Relaxed structures: HfSiO4

Films of HfSiO4 with (010) faces were cut to different thicknesses. Each has the bulk's composition, and bare surfaces. Indices refer to the conventional cell of the ordered crystal (Cmmm). The in-plane lattice was held at the bulk's, and all atoms relaxed.

HfSiO4 (Cmmm), relaxed in PBEsol:
{"group": "Cmmm", "cell": {"a": 6.343, "b": 6.516, "c": 2.946}, "sites": [["Hf", "2a", 0, 0, 0], ["O", "4h", 0.2215, 0, 0.5], ["O", "4i", 0, 0.3216, 0], ["Si", "2c", 0, 0.5, 0.5]]}

The (010) surface of HfSiO4 (Cmmm), 6.5 Å film, relaxed in PBEsol:
12
Lattice="6.3435 0 0 0 2.9462 0 0 0 18.5774" pbc="T T F"
O 0 0 6.359
Si 0 1.473 7.253
O 1.82 1.473 7.486
O 4.523 1.473 7.486
Hf 3.172 0 7.93
O 0 0 8.731
O 3.172 0 9.846
Hf 0 0 10.648
O 1.351 1.473 11.092
O 4.992 1.473 11.092
Si 3.172 1.473 11.324
O 3.172 0 12.219

The (010) surface of HfSiO4 (Cmmm), 13.0 Å film, relaxed in PBEsol:
24
Lattice="6.3435 0 0 0 2.9462 0 0 0 25.0789" pbc="T T F"
O 0 0 6.37
Si 0 1.473 7.291
O 1.836 1.473 7.456
O 4.508 1.473 7.456
Hf 3.172 0 7.857
O 0 0 8.73
O 3.172 0 9.805
Hf 0 0 10.722
O 1.412 1.473 10.925
O 4.931 1.473 10.925
Si 3.172 1.473 11.077
O 3.172 0 12.135
O 0 0 12.944
Si 0 1.473 14.001
O 1.759 1.473 14.154
O 4.584 1.473 14.154
Hf 3.172 0 14.357
O 0 0 15.274
O 3.172 0 16.349
Hf 0 0 17.222
O 1.336 1.473 17.622
O 5.008 1.473 17.622
Si 3.172 1.473 17.787
O 3.172 0 18.709
